Relaxed structures: Pt2Ga3

Biaxial strain was applied to Pt2Ga3 in the (0001) plane. Positive strain is tensile. The atoms and the rest of the lattice relaxed, so that the only stress is the imposed one.

Pt2Ga3 (P-3m1), -0.75% biaxial strain in the (0001) plane, relaxed in PBEsol:
{"group": "P-3m1", "cell": {"a": 4.211, "c": 5.266}, "sites": [["Ga", "1a", 0, 0, 0], ["Ga", "2d", "1/3", "2/3", 0.6423], ["Pt", "2d", "1/3", "2/3", 0.1648]]}

Pt2Ga3 (P-3m1), -0.75% biaxial strain in the (0001) plane, relaxed in r2SCAN:
{"group": "P-3m1", "cell": {"a": 4.212, "c": 5.292}, "sites": [["Ga", "1a", 0, 0, 0], ["Ga", "2d", "1/3", "2/3", 0.6431], ["Pt", "2d", "1/3", "2/3", 0.1682]]}

Pt2Ga3 (P-3m1), +0.75% biaxial strain in the (0001) plane, relaxed in PBEsol:
{"group": "P-3m1", "cell": {"a": 4.275, "c": 5.178}, "sites": [["Ga", "1a", 0, 0, 0], ["Ga", "2d", "1/3", "2/3", 0.6435], ["Pt", "2d", "1/3", "2/3", 0.1607]]}

Pt2Ga3 (P-3m1), +0.75% biaxial strain in the (0001) plane, relaxed in r2SCAN:
{"group": "P-3m1", "cell": {"a": 4.276, "c": 5.201}, "sites": [["Ga", "1a", 0, 0, 0], ["Ga", "2d", "1/3", "2/3", 0.6443], ["Pt", "2d", "1/3", "2/3", 0.1637]]}

Pt2Ga3 (P-3m1), +1.5% biaxial strain in the (0001) plane, relaxed in PBEsol:
{"group": "P-3m1", "cell": {"a": 4.307, "c": 5.143}, "sites": [["Ga", "1a", 0, 0, 0], ["Ga", "2d", "1/3", "2/3", 0.6439], ["Pt", "2d", "1/3", "2/3", 0.1589]]}

Pt2Ga3 (P-3m1), +1.5% biaxial strain in the (0001) plane, relaxed in r2SCAN:
{"group": "P-3m1", "cell": {"a": 4.308, "c": 5.164}, "sites": [["Ga", "1a", 0, 0, 0], ["Ga", "2d", "1/3", "2/3", 0.6446], ["Pt", "2d", "1/3", "2/3", 0.1617]]}

Pt2Ga3 (P-3m1), +1.5% biaxial strain in the (0001) plane, other dimensions held, relaxed in PBEsol:
{"group": "P-3m1", "cell": {"a": 4.307, "c": 5.219}, "sites": [["Ga", "1a", 0, 0, 0], ["Ga", "2d", "1/3", "2/3", 0.6437], ["Pt", "2d", "1/3", "2/3", 0.1607]]}

Pt2Ga3 (P-3m1), +1.5% biaxial strain in the (0001) plane, other dimensions held, relaxed in r2SCAN:
{"group": "P-3m1", "cell": {"a": 4.308, "c": 5.243}, "sites": [["Ga", "1a", 0, 0, 0], ["Ga", "2d", "1/3", "2/3", 0.6444], ["Pt", "2d", "1/3", "2/3", 0.1638]]}
